Relaxed structures: BiNb2Ge2Sb

In BiNb2Ge2Sb, a fraction x of the Nb atoms was replaced by Ta. Every composition used one cell of 12 atoms with 4 of these sites, and the atoms and the lattice relaxed.

BiTa2Ge2Sb (P4mm), relaxed in PBEsol (GPAW):
{"group": "P4mm", "cell": {"a": 3.755, "c": 8.219}, "sites": [["Bi", "1a", 0, 0, 0.3845], ["Ge", "2c", 0, 0.5, 0.9994], ["Sb", "1b", 0.5, 0.5, 0.6196], ["Ta", "1a", 0, 0, 0.7574], ["Ta", "1b", 0.5, 0.5, 0.2396]]}
